Hexagonal Nd2Ni9B6 from first principles

The starting structure is that of Ce2Rh9B6 (P6/mmm), with Ce replaced by Nd, and Rh replaced by Ni.

VASP relaxed the atoms and the lattice in PBE, with PBE PAW potentials (B, Ni_pv, Nd_3), a 520 eV cutoff, Gaussian smearing of 0.1 eV and 6×6×4 k-points along the computed cell's own vectors. The spins are collinear and spin–orbit coupling is left out, so no moment has an orbital part. An atom's moment is the part within a sphere round it, so the atoms' moments needn't add up to the cell's.

Computing times, on virtual CPUs of a shared Intel Xeon server
Method | k-points | Work | Runs | Total CPU time
PBE (VASP) | 6×6×4 | 1 cell of 17 atoms, relaxed | 7 | 3.2 h
A total includes any relaxation, mostly from another method's geometry, and further runs for band edges, spin states, other properties or references, whose cells and meshes can differ.

A machine-learned potential finds that the relaxed structure, once disturbed, distorts and gains about 39 meV per atom or more. The 4f electrons of Nd are frozen in the core, as in Nd³⁺, so no computed moment includes theirs. By Hund's rules the free ion has 3.27 μB, from spin and orbit together, and a crystal's field can lower that. The PBE formation energy is against the pure elements, each relaxed by the same method, and has no fitted corrections. In a test on known compounds, such values lay typically 0.05 eV per atom from measured enthalpies, and over 0.18 in one case of ten. It doesn't show whether the crystal is stable against other compounds.

The crystal is hexagonal, P6/mmm (No. 191), with a = 5.252 Å, c = 8.312 Å. These and the sites are of the conventional cell, and the computed one has 17 atoms.

Element | Site | Position | Spin moment in PBE, without the 4f electrons of Nd (μB)
B | 2c | 1/3, 2/3, 0 | 0.00
B | 4h | 1/3, 2/3, 0.3315 | 0.00
Ni | 6i | 0, 1/2, 0.1556 | 0.00
Ni | 3g | 0, 1/2, 1/2 | 0.00
Nd | 2e | 0, 0, 0.2942 | 0.00

Property | Method and value
Net spin moment of the 17-atom cell, without the 4f electrons of Nd | PBE gives 0.00 μB
Formation energy | PBE gives −0.329 eV/atom
Volume | PBE gives 11.68 Å³ per atom

In PBE the state given has no atom with a moment of 0.1 μB or more, and no gap or one of under 0.1 eV. Its spins started with sizes of 1.5 μB on Ni. The crystal was first relaxed from a start with parallel spins, and two other patterns of signs were then tried at that geometry. Both ended with much the same moments as the first. An order that wasn't tried may lie lower. The relaxation kept the symmetry of the atoms and their starting spins. Any distortions of under 0.02 Å were then averaged out.